Computed properties of SrFe2TiO6 (P4/mmm)

The starting structure is that of LaAlO3 (Pm-3m), with Al replaced by Fe and La replaced by equal parts of Sr and Ti in one ordered arrangement.

Method
The geometry is from r2SCAN (VASP, 520 eV cutoff) under symmetry constraints. Single-point runs followed with the hybrid HSE06 (VASP). Values from the machine-learned potential CHGNet 0.3.0 follow a separate relaxation.

Computing times, on virtual CPUs of a shared Intel Xeon server
Method | k-points | One run
r2SCAN (VASP) | 9×9×5 | not given
r2SCAN (GPAW) | 9×9×5 | 6.7 min on 8 CPUs
LAK (VASP) | 9×9×5 | not given
HSE06 (VASP) | 5×5×3 | not given
CHGNet 0.3.0 | n/a | under 1 s on 1 CPU
One run is the wall time to compute the 10-atom cell from scratch, at fixed geometry with those k-points, plus any analysis of its bands, orbitals and charges, which differs between methods.

A machine-learned potential finds that this structure, once disturbed, distorts and gains at least 456 meV per atom. r2SCAN tends to overstate a metal's moments. Bulk SrFe2TiO6 was computed with parallel spins. At its relaxed geometry under PBEsol, one antiparallel start ends about 170 meV per magnetic atom higher, and no other order was tried. That test may not hold for r2SCAN, which finds much larger moments.

Structure
The crystal is tetragonal (P4/mmm). Its primitive cell in POSCAR format:
SrFe2TiO6
1.0
3.8075 0 0
0 3.8075 0
0 0 7.4096
O Ti Fe Sr
6 1 2 1
Direct
0.5 0 0.7177
0 0.5 0.7177
0 0 0
0.5 0 0.2823
0 0.5 0.2823
0 0 0.5
0.5 0.5 0.5
0 0 0.7419
0 0 0.2581
0.5 0.5 0

Stability
At 0 K, CHGNet 0.3.0 finds it unstable, with imaginary vibration at the zone centre (down to 332i cm⁻¹).

Properties
Formation energy (eV/atom): r2SCAN gives −1.978
Spin moment per atom (μB): r2SCAN gives 0.88, HSE06 gives 1.00
Volume per atom (Å³): r2SCAN gives 10.74, CHGNet 0.3.0 gives 11.21
Bulk modulus (GPa): CHGNet 0.3.0 gives 183

It has no band gap in r2SCAN, and the states at the Fermi level are mainly Fe d and Ti d. Local-orbital PBEsol in the program CP2K has no result, as it didn't converge within the allowed steps.